Trigonal Ba3Ti2NbO9 from first principles

Ba3Ti2NbO9 was modelled from SrTiO3 (Pm-3m) by replacing Sr by Ba, then replacing 33.3% of the Ti by Nb in an ordered pattern.

Method
We optimised the atoms and lattice with plane-wave PBE in VASP, keeping the symmetry. For comparison we relaxed it with the machine-learned potential SevenNet-l3i5.

Computing times, on virtual CPUs of a shared server
Method | k-points | One run
PBE (VASP) | 6×6×5 | 3.7 min on 2 CPUs
r2SCAN (VASP) | 6×6×5 | 3.8 min on 4 CPUs
SevenNet-l3i5 | n/a | 1.1 s on 1 CPU
One run is the wall time to compute the 15-atom cell from scratch, at fixed geometry with those k-points, plus any analysis of its bands, orbitals and charges, which differs between methods.

The density of states is a broadened average over interpolated bands, and can be 20% or more from the value at the Fermi level itself.

Properties
Property | PBE | SevenNet-l3i5
Formation energy (eV/atom) | −3.028 | −2.990
Volume per atom (Å³) | 13.47 | 13.59
Bulk modulus (GPa) | n/a | 144
Density of states within 0.4 eV of E_F (states/eV per atom) | 0.20 | n/a

It has no band gap in PBE, and the states at the Fermi level are mainly Ti d and Nb d.

Stability
At 0 K, SevenNet-l3i5 finds no imaginary vibration in a supercell of 60 atoms. Its PBE energy of mixing from BaTiO3 and BaNbO3 in the Pm-3m structure is −23 meV/atom.

Structure
data_Ba3Ti2NbO9
_symmetry_space_group_name_H-M 'P-3m1'
_symmetry_Int_Tables_number 164
_cell_length_a 5.752
_cell_length_b 5.752
_cell_length_c 7.049
_cell_angle_alpha 90
_cell_angle_beta 90
_cell_angle_gamma 120
loop_
_atom_site_label
_atom_site_fract_x
_atom_site_fract_y
_atom_site_fract_z
O1 0.1665 0.3329 0.3333
O2 0 0.5 0
Nb1 0 0 0.5
Ti1 0.3333 0.6667 0.1592
Ba1 0.6667 0.3333 0.3312
Ba2 0 0 0